Relaxed structures: InS

In InS, every In atom was replaced by Al or Ga. Each began in the structure of InS, and the atoms and the lattice relaxed within its symmetry.

InS (Pnnm), relaxed in r2SCAN (GPAW):
{"group": "Pnnm", "cell": {"a": 4.67, "b": 10.65, "c": 3.957}, "sites": [["In", "4g", 0.1239, 0.1192, 0], ["S", "4g", 0.0387, 0.655, 0]]}

InS (Pnnm), relaxed in LDA (SIESTA):
{"group": "Pnnm", "cell": {"a": 4.197, "b": 10.725, "c": 3.943}, "sites": [["In", "4g", 0.1084, 0.1206, 0], ["S", "4g", 0.0048, 0.3523, 0]]}

GaS (Pnnm), relaxed in PBEsol (VASP):
{"group": "Pnnm", "cell": {"a": 4.601, "b": 9.582, "c": 3.637}, "sites": [["Ga", "4g", 0.1097, 0.1179, 0], ["S", "4g", 0.0798, 0.6571, 0]]}
